Computed properties of CdMg2Sn (F-43m)

CdMg2Sn was built from HgZn2Pb (F-43m; itself made from LiIn by substitution) by replacing Pb by Sn, then replacing Hg by Cd, then replacing Zn by Mg.

How was it computed?
PBEsol: plane-wave DFT (GPAW), gave the structure
PET-OMat-S: machine-learned potential, relaxed for itself

Computing times, on virtual CPUs of a shared server
Method | k-points | One run
PBEsol (GPAW) | 10×10×10 | 2.1 min on 2 CPUs
PET-OMat-S | n/a | under 1 s on 1 CPU
One run is the wall time to compute the 4-atom cell from scratch, at fixed geometry with those k-points, plus any analysis of its bands, orbitals and charges, which differs between methods.

A machine-learned potential finds that this structure, once disturbed, distorts and gains at least 52 meV per atom. The density of states is a broadened average over interpolated bands, and can be 20% or more from the value at the Fermi level itself. In a related crystal, the density of states at E_F still moved on a denser k-mesh. The Fermi velocity is from interpolated bands, which at times puts it 10 to 20% too low.

Where are the atoms?
The crystal is cubic (F-43m). Its primitive cell in extended XYZ format, in Å:
4
Lattice="0 3.571 3.571 3.571 0 3.571 3.571 3.571 0" pbc="T T T"
Mg 3.571 3.571 3.571
Mg 1.786 1.786 1.786
Cd 5.357 5.357 5.357
Sn 0 0 0

What does the calculation predict?
Property | PBEsol | PET-OMat-S
Formation energy (eV/atom) | −0.018 | −0.031
Volume per atom (Å³) | 22.77 | 23.81
Density of states at E_F (states/eV per atom) | 0.42 | n/a
Mean Fermi velocity (10⁵ m/s) | 9.2 | n/a

It has no band gap in PBEsol.

What is known of its stability?
At 0 K, PET-OMat-S finds almost no stiffness against one strain.